Trigonal La3YLu2O9 from first principles

The starting structure is that of La2O3 (P-3m1), with 1/3 of the La replaced by Lu and 1/6 of the La replaced by Y in one ordered arrangement.

Method
VASP relaxed the cell in HSE06, with PBE PAW potentials (O, Y_sv, La, Lu), a 520 eV cutoff, Gaussian smearing of 0.02 eV, 25% exact exchange screened at 0.2 1/Å, and energies, forces and stresses corrected to twice the k-points along each axis by r2SCAN's change. A copy was also relaxed with r2SCAN (VASP) and the machine-learned potential MACE-MPA-0.

Computing times, on virtual CPUs of a shared AMD EPYC server
Method | k-points | One run
HSE06 (VASP) | 4×4×1 | 17 min on 16 CPUs
r2SCAN (VASP) | 8×8×2 | 4.2 min on 16 CPUs
MS-PBEl (VASP) | 8×8×2 | 9.1 min on 4 CPUs
PBE0 (VASP) | 4×4×1 | 10 min on 16 CPUs
HSE06+BSE (VASP) | 7×7×1 | 29 min on 16 CPUs
MACE-MPA-0 | n/a | 1.3 s on 1 CPU
One run is the wall time to compute the 15-atom cell from scratch, at fixed geometry with those k-points, plus any analysis of its bands, orbitals and charges, which differs between methods. Semilocal runs correct the energies, forces and stresses of HSE06 (VASP) for a coarse k-mesh, and a single run's time leaves them out. The time of a method with +BSE in its name includes its semilocal bands and screening, but not the run whose gap it borrows.

The HSE06 k-mesh is coarse, which can put its gap about 0.05 eV off.

Structure
The crystal is trigonal (P3m1). Its primitive cell in POSCAR format:
La3YLu2O9
1.0
0 1.8867 -3.2679
0 1.8867 3.2679
17.867 0 0
O Y La Lu
9 1 3 2
Direct
0.6667 0.3333 0.1139
0.3333 0.6667 0.2091
0 0 0.0066
0.6667 0.3333 0.4439
0.3333 0.6667 0.545
0 0 0.3179
0.6667 0.3333 0.8027
0.3333 0.6667 0.9003
0 0 0.6753
0.3333 0.6667 0.0805
0.6667 0.3333 0.5823
0.3333 0.6667 0.4006
0.3333 0.6667 0.7595
0.6667 0.3333 0.2359
0.6667 0.3333 0.9265

Properties
Property | Method and value
Band gap (eV) | HSE06 gives 5.38, r2SCAN gives 4.13
Formation energy (eV/atom) | HSE06 gives −3.584, r2SCAN gives −3.752, MACE-MPA-0 gives −3.613
Volume per atom (Å³) | HSE06 gives 14.69, r2SCAN gives 14.70, MACE-MPA-0 gives 14.77
Harmonic-mean electron mass (m_e) | r2SCAN gives 2.130

In HSE06 the gap is indirect; the valence edge is mainly O p; the conduction edge is mainly La d and La f. Excitons were added by the Bethe-Salpeter equation (HSE06+BSE, in VASP), on PBEsol bands moved rigidly to the gap of HSE06. The equation's k-mesh and limited bands can put its refractive index 5% off, or 10% near the absorption edge. HSE06's gap is often 1 to 3 eV too narrow in a wide-gap crystal, and about 1 eV in a thin film, which puts the excitons too low by as much, and an index up to 15% too high. In HSE06+BSE, the mean refractive index at 589 nm is 2.15.

Stability
At 0 K, MACE-MPA-0 finds it unstable against strain.